Relaxed structures: GaAl3Sb4

In GaAl3Sb4, every Ga atom was replaced by B or In. Each began in the structure of GaAl3Sb4, and the atoms and the lattice relaxed within its symmetry.

BAl3Sb4 (Amm2), relaxed in PBEsol (VASP):
{"group": "Amm2", "cell": {"a": 4.177, "b": 8.434, "c": 11.962}, "sites": [["Al", "2a", 0, 0, 0.4967], ["Al", "4e", 0.5, 0.2493, 0.2503], ["B", "2a", 0, 0, 0.9991], ["Sb", "2b", 0.5, 0, 0.1073], ["Sb", "2b", 0.5, 0, 0.6247], ["Sb", "4d", 0, 0.2271, 0.8858]]}

InAl3Sb4 (Amm2), relaxed in PBEsol (VASP):
{"group": "Amm2", "cell": {"a": 4.426, "b": 8.846, "c": 12.49}, "sites": [["Al", "2a", 0, 0, 0.5003], ["Al", "4e", 0.5, 0.249, 0.7501], ["In", "2a", 0, 0, 0.9994], ["Sb", "2b", 0.5, 0, 0.1335], ["Sb", "2b", 0.5, 0, 0.6247], ["Sb", "4d", 0, 0.2419, 0.3709]]}

InAl3Sb4 (Amm2), held on the lattice of GaAl3Sb4, relaxed in PBEsol (VASP):
{"group": "Amm2", "cell": {"a": 4.358, "b": 8.709, "c": 12.295}, "sites": [["Al", "2a", 0, 0, 0.5005], ["Al", "4e", 0.5, 0.2484, 0.7501], ["In", "2a", 0, 0, 0.9992], ["Sb", "2b", 0.5, 0, 0.1338], ["Sb", "2b", 0.5, 0, 0.6246], ["Sb", "4d", 0, 0.2416, 0.3708]]}
